Relaxed structures: Cd3HgS3Se

In Cd3HgS3Se, a fraction x of the Cd atoms was replaced by Zn. Every composition used one cell of 8 atoms with 3 of these sites, and the atoms and the lattice relaxed.

Cd3HgS3Se (Pm), relaxed in HSE06 (our DFT code):
{"group": "Pm", "cell": {"a": 6.87, "b": 4.218, "c": 7.305, "beta": 90.02}, "sites": [["Cd", "1a", 0.4963, 0, 0.3323], ["Cd", "1b", 0.5152, 0.5, 0.8337], ["Cd", "1b", 0.9926, 0.5, 0.1767], ["Hg", "1a", 0.9951, 0, 0.6577], ["S", "1a", 0.1231, 0, 0.3297], ["S", "1a", 0.6212, 0, 0.6629], ["S", "1b", 0.6211, 0.5, 0.17], ["Se", "1b", 0.1273, 0.5, 0.837]]}

Cd3HgS3Se (Pm), relaxed in r2SCAN (our DFT code):
{"group": "Pm", "cell": {"a": 6.865, "b": 4.214, "c": 7.296, "beta": 90.03}, "sites": [["Cd", "1a", 0.4962, 0, 0.3321], ["Cd", "1b", 0.5157, 0.5, 0.834], ["Cd", "1b", 0.9923, 0.5, 0.1769], ["Hg", "1a", 0.9947, 0, 0.6573], ["S", "1a", 0.1236, 0, 0.3287], ["S", "1a", 0.6201, 0, 0.6628], ["S", "1b", 0.6212, 0.5, 0.1703], ["Se", "1b", 0.1282, 0.5, 0.8379]]}

Cd3HgS3Se (Pm), relaxed in AM05 (Quantum ESPRESSO):
{"group": "Pm", "cell": {"a": 6.841, "b": 4.198, "c": 7.268, "beta": 90.03}, "sites": [["Cd", "1a", 0.4962, 0, 0.3323], ["Cd", "1b", 0.5153, 0.5, 0.834], ["Cd", "1b", 0.9923, 0.5, 0.1767], ["Hg", "1a", 0.9948, 0, 0.6572], ["S", "1a", 0.1235, 0, 0.329], ["S", "1a", 0.6208, 0, 0.6629], ["S", "1b", 0.6212, 0.5, 0.1703], ["Se", "1b", 0.1279, 0.5, 0.8376]]}

Cd3HgS3Se (Pm), relaxed in vdW-DF3-opt2 (Quantum ESPRESSO):
{"group": "Pm", "cell": {"a": 6.893, "b": 4.216, "c": 7.302, "beta": 90.04}, "sites": [["Cd", "1a", 0.4955, 0, 0.3319], ["Cd", "1b", 0.5156, 0.5, 0.8341], ["Cd", "1b", 0.9914, 0.5, 0.1771], ["Hg", "1a", 0.9943, 0, 0.6571], ["S", "1a", 0.1242, 0, 0.328], ["S", "1a", 0.6201, 0, 0.6625], ["S", "1b", 0.6216, 0.5, 0.1705], ["Se", "1b", 0.1293, 0.5, 0.8387]]}

Cd3HgS3Se (Pm), relaxed in r2SCAN+D4 (our DFT code):
{"group": "Pm", "cell": {"a": 6.84, "b": 4.198, "c": 7.267, "beta": 90.03}, "sites": [["Cd", "1a", 0.4961, 0, 0.3321], ["Cd", "1b", 0.5159, 0.5, 0.834], ["Cd", "1b", 0.9921, 0.5, 0.177], ["Hg", "1a", 0.9946, 0, 0.6572], ["S", "1a", 0.1237, 0, 0.3286], ["S", "1a", 0.6201, 0, 0.6627], ["S", "1b", 0.6211, 0.5, 0.1704], ["Se", "1b", 0.1284, 0.5, 0.838]]}

Cd3HgS3Se (Pm), relaxed in HSE12s (our DFT code):
{"group": "Pm", "cell": {"a": 6.861, "b": 4.214, "c": 7.298, "beta": 90.02}, "sites": [["Cd", "1a", 0.4964, 0, 0.3323], ["Cd", "1b", 0.5152, 0.5, 0.8337], ["Cd", "1b", 0.9927, 0.5, 0.1767], ["Hg", "1a", 0.9952, 0, 0.6578], ["S", "1a", 0.1231, 0, 0.3298], ["S", "1a", 0.6213, 0, 0.6629], ["S", "1b", 0.621, 0.5, 0.17], ["Se", "1b", 0.1272, 0.5, 0.8369]]}

ZnCd2HgS3Se (Pm), relaxed in PBEsol (our DFT code):
{"group": "Pm", "cell": {"a": 6.735, "b": 4.066, "c": 7.063, "beta": 90.06}, "sites": [["Cd", "1a", 0.4957, 0, 0.6678], ["Cd", "1b", 0.9935, 0.5, 0.8312], ["Hg", "1a", 0.9826, 0, 0.3338], ["S", "1a", 0.1217, 0, 0.6667], ["S", "1a", 0.6093, 0, 0.3201], ["S", "1b", 0.6197, 0.5, 0.849], ["Se", "1b", 0.1531, 0.5, 0.166], ["Zn", "1b", 0.5163, 0.5, 0.1655]]}

ZnCd2HgS3Se (Pm), relaxed in r2SCAN (our DFT code):
{"group": "Pm", "cell": {"a": 6.796, "b": 4.097, "c": 7.119, "beta": 90.09}, "sites": [["Cd", "1a", 0.4956, 0, 0.6678], ["Cd", "1b", 0.994, 0.5, 0.8318], ["Hg", "1a", 0.9821, 0, 0.333], ["S", "1a", 0.1217, 0, 0.6666], ["S", "1a", 0.6092, 0, 0.3195], ["S", "1b", 0.6199, 0.5, 0.8498], ["Se", "1b", 0.1539, 0.5, 0.1664], ["Zn", "1b", 0.5156, 0.5, 0.1651]]}

ZnCd2HgS3Se (Pm), relaxed in AM05 (Quantum ESPRESSO):
{"group": "Pm", "cell": {"a": 6.757, "b": 4.085, "c": 7.095, "beta": 90.07}, "sites": [["Cd", "1a", 0.4957, 0, 0.6678], ["Cd", "1b", 0.9941, 0.5, 0.8316], ["Hg", "1a", 0.9829, 0, 0.3336], ["S", "1a", 0.1213, 0, 0.6666], ["S", "1a", 0.6095, 0, 0.3196], ["S", "1b", 0.6196, 0.5, 0.8493], ["Se", "1b", 0.1529, 0.5, 0.1664], ["Zn", "1b", 0.516, 0.5, 0.1651]]}

ZnCd2HgS3Se (Pm), relaxed in vdW-DF3-opt2 (Quantum ESPRESSO):
{"group": "Pm", "cell": {"a": 6.821, "b": 4.097, "c": 7.122, "beta": 90.07}, "sites": [["Cd", "1a", 0.4949, 0, 0.6684], ["Cd", "1b", 0.9938, 0.5, 0.8317], ["Hg", "1a", 0.9806, 0, 0.3325], ["S", "1a", 0.1223, 0, 0.6665], ["S", "1a", 0.6082, 0, 0.32], ["S", "1b", 0.6208, 0.5, 0.8498], ["Se", "1b", 0.1551, 0.5, 0.1659], ["Zn", "1b", 0.5163, 0.5, 0.1652]]}

ZnCd2HgS3Se (Pm), relaxed in r2SCAN+D4 (our DFT code):
{"group": "Pm", "cell": {"a": 6.774, "b": 4.079, "c": 7.089, "beta": 90.09}, "sites": [["Cd", "1a", 0.4956, 0, 0.6677], ["Cd", "1b", 0.9937, 0.5, 0.8319], ["Hg", "1a", 0.9814, 0, 0.3329], ["S", "1a", 0.122, 0, 0.6665], ["S", "1a", 0.6089, 0, 0.3195], ["S", "1b", 0.6201, 0.5, 0.8499], ["Se", "1b", 0.1544, 0.5, 0.1664], ["Zn", "1b", 0.5159, 0.5, 0.1653]]}

ZnCd2HgS3Se (Pm), relaxed in HSE12s (our DFT code):
{"group": "Pm", "cell": {"a": 6.783, "b": 4.114, "c": 7.139, "beta": 90.07}, "sites": [["Cd", "1a", 0.4958, 0, 0.6674], ["Cd", "1b", 0.9936, 0.5, 0.8309], ["Hg", "1a", 0.986, 0, 0.3344], ["S", "1a", 0.1208, 0, 0.667], ["S", "1a", 0.6116, 0, 0.3208], ["S", "1b", 0.6188, 0.5, 0.8477], ["Se", "1b", 0.15, 0.5, 0.1663], ["Zn", "1b", 0.5154, 0.5, 0.1655]]}

Zn2CdHgS3Se (Pm), relaxed in HSE06 (our DFT code):
{"group": "Pm", "cell": {"a": 6.647, "b": 4.012, "c": 7.042, "beta": 90.28}, "sites": [["Cd", "1a", 0.4931, 0, 0.3273], ["Hg", "1a", 0.9906, 0, 0.6616], ["S", "1a", 0.1082, 0, 0.318], ["S", "1a", 0.607, 0, 0.6763], ["S", "1b", 0.6392, 0.5, 0.1525], ["Se", "1b", 0.1445, 0.5, 0.8548], ["Zn", "1b", 0.5162, 0.5, 0.8375], ["Zn", "1b", 0.9932, 0.5, 0.172]]}

Zn2CdHgS3Se (Pm), relaxed in PBEsol (our DFT code):
{"group": "Pm", "cell": {"a": 6.585, "b": 3.958, "c": 6.968, "beta": 90.32}, "sites": [["Cd", "1a", 0.4923, 0, 0.3267], ["Hg", "1a", 0.9888, 0, 0.661], ["S", "1a", 0.108, 0, 0.3172], ["S", "1a", 0.6052, 0, 0.6764], ["S", "1b", 0.6408, 0.5, 0.1516], ["Se", "1b", 0.1466, 0.5, 0.857], ["Zn", "1b", 0.517, 0.5, 0.8378], ["Zn", "1b", 0.9933, 0.5, 0.1724]]}

Zn2CdHgS3Se (Pm), relaxed in r2SCAN (our DFT code):
{"group": "Pm", "cell": {"a": 6.636, "b": 3.985, "c": 7.025, "beta": 90.35}, "sites": [["Cd", "1a", 0.4926, 0, 0.3265], ["Hg", "1a", 0.9888, 0, 0.6616], ["S", "1a", 0.1075, 0, 0.3171], ["S", "1a", 0.6046, 0, 0.6768], ["S", "1b", 0.6416, 0.5, 0.1507], ["Se", "1b", 0.1469, 0.5, 0.8575], ["Zn", "1b", 0.5164, 0.5, 0.838], ["Zn", "1b", 0.9935, 0.5, 0.1718]]}

Zn2CdHgS3Se (Pm), relaxed in vdW-DF3-opt2 (Quantum ESPRESSO):
{"group": "Pm", "cell": {"a": 6.655, "b": 3.983, "c": 7.031, "beta": 90.36}, "sites": [["Cd", "1a", 0.4917, 0, 0.3261], ["Hg", "1a", 0.9881, 0, 0.6615], ["S", "1a", 0.108, 0, 0.3168], ["S", "1a", 0.604, 0, 0.6762], ["S", "1b", 0.6421, 0.5, 0.1506], ["Se", "1b", 0.148, 0.5, 0.8586], ["Zn", "1b", 0.5169, 0.5, 0.8378], ["Zn", "1b", 0.9932, 0.5, 0.1723]]}

Zn2CdHgS3Se (Pm), relaxed in r2SCAN+D4 (our DFT code):
{"group": "Pm", "cell": {"a": 6.614, "b": 3.967, "c": 6.999, "beta": 90.38}, "sites": [["Cd", "1a", 0.4924, 0, 0.3263], ["Hg", "1a", 0.9883, 0, 0.6616], ["S", "1a", 0.1076, 0, 0.3173], ["S", "1a", 0.6043, 0, 0.6765], ["S", "1b", 0.6419, 0.5, 0.1505], ["Se", "1b", 0.1473, 0.5, 0.8579], ["Zn", "1b", 0.5166, 0.5, 0.8378], ["Zn", "1b", 0.9935, 0.5, 0.1721]]}

Zn3HgS3Se (Pm), relaxed in HSE06 (our DFT code):
{"group": "Pm", "cell": {"a": 6.512, "b": 3.938, "c": 6.902, "beta": 90.37}, "sites": [["Hg", "1a", 0.9885, 0, 0.6525], ["S", "1a", 0.1316, 0, 0.3148], ["S", "1a", 0.6003, 0, 0.6618], ["S", "1b", 0.6285, 0.5, 0.1708], ["Se", "1b", 0.1391, 0.5, 0.8557], ["Zn", "1a", 0.4969, 0, 0.3277], ["Zn", "1b", 0.5145, 0.5, 0.8386], ["Zn", "1b", 0.9925, 0.5, 0.1782]]}

Zn3HgS3Se (Pm), relaxed in r2SCAN (our DFT code):
{"group": "Pm", "cell": {"a": 6.492, "b": 3.909, "c": 6.872, "beta": 90.49}, "sites": [["Hg", "1a", 0.986, 0, 0.6507], ["S", "1a", 0.1334, 0, 0.3133], ["S", "1a", 0.5973, 0, 0.6619], ["S", "1b", 0.6301, 0.5, 0.1712], ["Se", "1b", 0.1406, 0.5, 0.8576], ["Zn", "1a", 0.4973, 0, 0.3273], ["Zn", "1b", 0.5144, 0.5, 0.8397], ["Zn", "1b", 0.9928, 0.5, 0.1783]]}

Zn3HgS3Se (Pm), relaxed in vdW-DF3-opt2 (Quantum ESPRESSO):
{"group": "Pm", "cell": {"a": 6.506, "b": 3.906, "c": 6.875, "beta": 90.47}, "sites": [["Hg", "1a", 0.9855, 0, 0.6503], ["S", "1a", 0.1341, 0, 0.3124], ["S", "1a", 0.5966, 0, 0.6614], ["S", "1b", 0.6303, 0.5, 0.1712], ["Se", "1b", 0.1416, 0.5, 0.8587], ["Zn", "1a", 0.4971, 0, 0.327], ["Zn", "1b", 0.5151, 0.5, 0.84], ["Zn", "1b", 0.9919, 0.5, 0.179]]}

Zn3HgS3Se (Pm), relaxed in r2SCAN+D4 (our DFT code):
{"group": "Pm", "cell": {"a": 6.469, "b": 3.891, "c": 6.845, "beta": 90.52}, "sites": [["Hg", "1a", 0.9855, 0, 0.6503], ["S", "1a", 0.1338, 0, 0.3132], ["S", "1a", 0.5969, 0, 0.6618], ["S", "1b", 0.6302, 0.5, 0.1713], ["Se", "1b", 0.1408, 0.5, 0.8578], ["Zn", "1a", 0.4974, 0, 0.3272], ["Zn", "1b", 0.5147, 0.5, 0.8399], ["Zn", "1b", 0.9926, 0.5, 0.1785]]}
